Relaxed structures: TaNb3N4

One point defect at a time was put into TaNb3N4: N vacancy (next to 5 Nb and 1 Ta); Nb vacancy (site 1 of 3); Nb vacancy (site 2 of 3). The perfect cell has 32 atoms. Its lattice was held, and the atoms relaxed.

TaNb3N4 (Pmm2), relaxed in PBEsol (VASP):
{"group": "Pmm2", "cell": {"a": 2.955, "b": 5.518, "c": 5.118}, "sites": [["N", "2g", 0, 0.25, 0.0018], ["N", "2h", 0.5, 0.2489, 0.4982], ["Nb", "1b", 0, 0.5, 0.6668], ["Nb", "1c", 0.5, 0, 0.8345], ["Nb", "1d", 0.5, 0.5, 0.1663], ["Ta", "1a", 0, 0, 0.3324]]}

A neutral N vacancy (next to 5 Nb and 1 Ta) in TaNb3N4 (Pmm2), 32-atom cell, relaxed in PBEsol (VASP):
31
Lattice="0 5.5178 5.1183 0 -5.5178 5.1183 5.911 0 5.1183" pbc="T T T"
Ta 0 0.016 1.728
N 1.485 1.373 2.574
Nb 0 -2.778 3.379
Nb 0 2.763 3.4
Nb 1.471 -0.011 4.277
Nb 4.422 0.028 4.261
N 0 -1.41 5.132
N 2.955 -1.377 5.129
N 0 1.377 5.128
N 2.931 1.38 5.125
N 0 4.165 5.123
Nb 1.49 -2.792 5.983
Nb 1.471 2.769 5.962
Ta 0 -0.005 6.833
Ta 2.964 0.002 6.81
N 1.486 1.374 7.649
N 1.476 -1.372 7.67
N 4.414 -1.37 7.666
N 4.426 1.373 7.692
N 1.497 4.147 7.666
Nb 2.965 -2.758 8.541
Nb 2.946 2.76 8.541
Nb 1.489 0.028 9.379
Nb 4.44 -0.011 9.395
N 2.956 -1.377 10.247
N 2.98 1.38 10.243
Nb 4.421 -2.792 11.101
Nb 4.44 2.769 11.08
Ta 2.947 0.002 11.929
N 4.435 -1.372 12.788
N 4.425 1.374 12.768

A neutral Nb vacancy (site 1 of 3) in TaNb3N4 (Pmm2), 32-atom cell, relaxed in PBEsol (VASP):
{"group": "Fmm2", "cell": {"a": 11.036, "b": 11.822, "c": 10.237}, "sites": [["N", "8d", 0.126, 0, 0.8774], ["N", "8d", 0.1287, 0, 0.3672], ["N", "16e", 0.1251, 0.2491, 0.8773], ["N", "16e", 0.1261, 0.124, 0.1233], ["N", "16e", 0.1266, 0.1303, 0.6266], ["Nb", "4a", 0, 0, 0.0413], ["Nb", "8b", 0.25, 0.25, 0.2094], ["Nb", "8c", 0, 0.1223, 0.2932], ["Nb", "8c", 0, 0.1247, 0.7874], ["Nb", "8c", 0, 0.2487, 0.5437], ["Nb", "8d", 0.2435, 0, 0.7065], ["Ta", "16e", 0.2446, 0.1241, 0.4596]]}

A neutral Nb vacancy (site 2 of 3) in TaNb3N4 (Pmm2), 32-atom cell, relaxed in PBEsol (VASP):
{"group": "Fmm2", "cell": {"a": 11.036, "b": 11.822, "c": 10.237}, "sites": [["N", "8d", 0.1243, 0, 0.1246], ["N", "8d", 0.1274, 0, 0.6345], ["N", "16e", 0.1238, 0.2493, 0.1243], ["N", "16e", 0.126, 0.124, 0.8749], ["N", "16e", 0.1263, 0.13, 0.3715], ["Nb", "4a", 0, 0, 0.9583], ["Nb", "8b", 0.25, 0.25, 0.2903], ["Nb", "8c", 0, 0.2491, 0.4556], ["Nb", "8d", 0.2435, 0, 0.2935], ["Nb", "16e", 0.2448, 0.1242, 0.5409], ["Ta", "8c", 0, 0.1222, 0.7076], ["Ta", "8c", 0, 0.126, 0.2125]]}
